Trigonal NaTiNBr from first principles

The starting structure is that of NaVS2 (R3m), with S replaced by equal parts of N and Br and V replaced by Ti in one ordered arrangement.

The geometry is from PBEsol (VASP, 520 eV cutoff) under symmetry constraints. Single-point runs followed with LAK (VASP). Values from the machine-learned potential MACE-MPA-0 follow a separate relaxation.

Computing times, on virtual CPUs of a shared server
Method | k-points | One run
PBEsol (VASP) | 13×13×13 | 3.9 min on 2 CPUs
LAK (VASP) | 13×13×13 | 10 min on 4 CPUs
MACE-MPA-0 | n/a | under 1 s on 1 CPU
One run is the wall time to compute the 4-atom cell from scratch, at fixed geometry with those k-points, plus any analysis of its bands, orbitals and charges, which differs between methods.

The density of states is a broadened average over interpolated bands, and can be 20% or more from the value at the Fermi level itself. The formation energy's elemental references include the Br2 molecule. Bulk NaTiNBr was computed with parallel spins. At its relaxed geometry under PBEsol, the lower of two antiparallel starts ends within 15 meV per magnetic atom, so the true order is left open.

The crystal is trigonal, R3m (No. 160, hexagonal axes), with a = 3.305 Å, c = 20.043 Å. Its sites are N 3a (0, 0, 0.6024); Na 3a (0, 0, 0.1831); Ti 3a (0, 0, 0.9697); Br 3a (0, 0, 0.4049).

Formation energy (eV/atom): PBEsol gives −1.110, MACE-MPA-0 gives −1.123
Bulk modulus (GPa): MACE-MPA-0 gives 60
Density of states within 0.4 eV of E_F (states/eV per atom): PBEsol gives 0.47, LAK gives 0.22

At 0 K, MACE-MPA-0 finds no imaginary vibration in a supercell of 16 atoms.